Relaxed structures: InBr3

In a sheet of InBr3, every Br atom was replaced by Cl or I. Each began in the structure of InBr3, and the atoms and the in-plane lattice relaxed within its symmetry.

A sheet of InBr3, relaxed in r2SCAN (VASP):
8
Lattice="6.8116 -0.0022 0 -3.4039 5.9001 0 0 0 16.1509" pbc="T T F"
Br 2.905 0.866 6.521
Br -0.701 2.95 6.521
Br 2.907 5.031 6.521
In 5.109 0.982 8.075
In -1.701 4.916 8.075
Br 0.501 0.867 9.63
Br 4.108 2.948 9.63
Br 0.502 5.032 9.63

A sheet of InBr3, relaxed in PBE (Quantum ESPRESSO):
8
Lattice="6.9218 -0.0022 0 -3.4589 5.9955 0 0 0 16.1509" pbc="T T F"
Br 2.969 0.851 6.503
Br -0.745 2.997 6.503
Br 2.97 5.141 6.503
In 5.192 0.997 8.075
In -1.729 4.996 8.075
Br 0.492 0.852 9.648
Br 4.208 2.996 9.648
Br 0.494 5.142 9.648

A sheet of InCl3, relaxed in PBE (Quantum ESPRESSO):
8
Lattice="6.5721 -0.0021 0 -3.2842 5.6926 0 0 0 15.9672" pbc="T T F"
Cl 2.833 0.784 6.522
Cl -0.736 2.846 6.522
Cl 2.834 4.906 6.522
In 4.929 0.947 7.984
In -1.641 4.744 7.984
Cl 0.453 0.785 9.445
Cl 4.024 2.844 9.445
Cl 0.455 4.906 9.445

A sheet of InI3, relaxed in r2SCAN (VASP):
8
Lattice="7.3658 -0.0024 0 -3.6808 6.3801 0 0 0 16.4188" pbc="T T F"
I 3.131 0.955 6.508
I -0.737 3.19 6.508
I 3.133 5.422 6.508
In 5.525 1.061 8.209
In -1.84 5.316 8.209
I 0.552 0.956 9.911
I 4.422 3.188 9.911
I 0.554 5.423 9.911

A sheet of InCl3, held on the lattice of InBr3, relaxed in r2SCAN (VASP):
8
Lattice="6.812 -0.0022 0 -3.4041 5.9005 0 0 0 16.1509" pbc="T T F"
Cl 2.981 0.735 6.655
Cl -0.852 2.95 6.655
Cl 2.983 5.162 6.655
In 5.109 0.982 8.075
In -1.701 4.917 8.075
Cl 0.425 0.736 9.496
Cl 4.26 2.948 9.496
Cl 0.427 5.163 9.496

A sheet of InCl3, held on the lattice of InBr3, relaxed in PBE (Quantum ESPRESSO):
8
Lattice="6.922 -0.0022 0 -3.4591 5.9958 0 0 0 16.1509" pbc="T T F"
Cl 3.046 0.718 6.637
Cl -0.9 2.998 6.637
Cl 3.048 5.275 6.637
In 5.192 0.997 8.075
In -1.729 4.996 8.075
Cl 0.415 0.718 9.514
Cl 4.363 2.996 9.514
Cl 0.417 5.276 9.514
